Relaxed structures: In2SeS

The amount of N in In2SeS was varied, by putting it in place of one S atom in cells of 32 and 16 atoms. In each cell the atoms and the lattice relaxed.

In2SeS (Pmn21), relaxed in PBEsol (Quantum ESPRESSO):
{"group": "Pmn2_1", "cell": {"a": 4.036, "b": 10.87, "c": 4.424}, "sites": [["In", "2a", 0, 0.6259, 0.1241], ["In", "2a", 0, 0.8645, 0.8953], ["S", "2a", 0, 0.402, 0.9829], ["Se", "2a", 0, 0.1042, 0.9977]]}

N substituting for S in In2SeS (Pmn21), 12.5% N, relaxed in PBEsol (Quantum ESPRESSO):
32
Lattice="0 -0.0223 8.7112 7.9474 -0.0112 4.3556 0 10.8781 -0.0229" pbc="T T T"
In 0 6.785 0.499
In 1.982 1.534 1.787
S 1.987 6.517 2.102
Se 1.982 9.769 2.115
In 1.713 4.095 2.924
In 3.969 9.395 3.914
In 0 9.312 3.955
N 0 4.527 4.106
Se 0 1.11 4.329
Se 3.99 1.145 4.317
S 3.922 4.324 4.285
In 0 6.553 4.686
In 3.975 6.761 4.852
In 1.98 1.446 6.116
In 5.966 1.523 6.143
S 1.955 6.506 6.422
S 5.96 6.505 6.457
Se 1.987 9.701 6.454
Se 5.966 9.758 6.471
In 2.03 4.079 7.015
In 6.234 4.084 7.279
In 0 9.385 8.277
In 3.978 9.384 8.269
S 0 4.324 8.614
S 4.025 4.313 8.64
Se 0 1.127 8.654
Se 3.958 1.134 8.672
In 3.972 6.75 9.208
In 5.968 1.434 10.472
S 5.993 6.495 10.778
Se 5.961 9.69 10.81
In 5.917 4.067 11.371

N substituting for S in In2SeS (Pmn21), 25% N, relaxed in PBEsol (Quantum ESPRESSO):
16
Lattice="-3.9346 0.0239 -4.3546 3.9346 0.0239 -4.3546 0 -10.8346 0.0491" pbc="T T T"
In 0 -4.033 -8.184
In -1.736 -6.706 -5.794
In 1.736 -6.706 -5.794
N 0 -6.297 -4.658
In 0 -1.498 -4.625
Se 0 -9.638 -4.331
In 0 -4.321 -3.964
In -1.959 -9.311 -2.509
In 1.959 -9.311 -2.509
S -1.926 -4.327 -2.267
S 1.926 -4.327 -2.267
Se -1.994 -1.118 -2.227
Se 1.994 -1.118 -2.227
In 0 -1.473 -0.451
Se 0 -9.686 -0.009
S 0 -6.52 -0.045
